Relaxed structures: WMoN2

In WMoN2, one W atom in 9 was replaced by V, Nb or Hf. All runs used one cell of 36 atoms, in which the atoms and the lattice relaxed.

V substituting for W in WMoN2 (P-3m1), 1 in 9, relaxed in PBEsol:
{"group": "R-3m", "cell": {"a": 8.47, "c": 17.003}, "sites": [["Mo", "3a", 0, 0, 0], ["Mo", "6c", 0, 0, 0.3361], ["Mo", "18f", 0, 0.3339, 0], ["N", "18h", 0.11, 0.2199, 0.5811], ["N", "18h", 0.111, 0.222, 0.9164], ["N", "18h", 0.111, 0.2221, 0.2496], ["V", "3b", 0, 0, 0.5], ["W", "6c", 0, 0, 0.1672], ["W", "18g", 0, 0.333, 0.5]]}

Nb substituting for W in WMoN2 (P-3m1), 1 in 9, relaxed in PBEsol:
{"group": "R-3m", "cell": {"a": 8.499, "c": 17.08}, "sites": [["Mo", "3a", 0, 0, 0], ["Mo", "6c", 0, 0, 0.3341], ["Mo", "18f", 0, 0.3329, 0], ["N", "18h", 0.1086, 0.5543, 0.2498], ["N", "18h", 0.111, 0.2219, 0.2494], ["N", "18h", 0.111, 0.2219, 0.9167], ["Nb", "3b", 0, 0, 0.5], ["W", "6c", 0, 0, 0.1667], ["W", "18g", 0, 0.3355, 0.5]]}

Hf substituting for W in WMoN2 (P-3m1), 1 in 9, relaxed in PBEsol:
{"group": "R-3m", "cell": {"a": 8.519, "c": 17.093}, "sites": [["Hf", "3a", 0, 0, 0], ["Mo", "3b", 0, 0, 0.5], ["Mo", "6c", 0, 0, 0.1657], ["Mo", "18g", 0, 0.3338, 0.5], ["N", "18h", 0.1071, 0.5536, 0.7496], ["N", "18h", 0.1108, 0.2216, 0.7491], ["N", "18h", 0.1109, 0.2217, 0.4175], ["W", "6c", 0, 0, 0.3335], ["W", "18f", 0, 0.3401, 0]]}
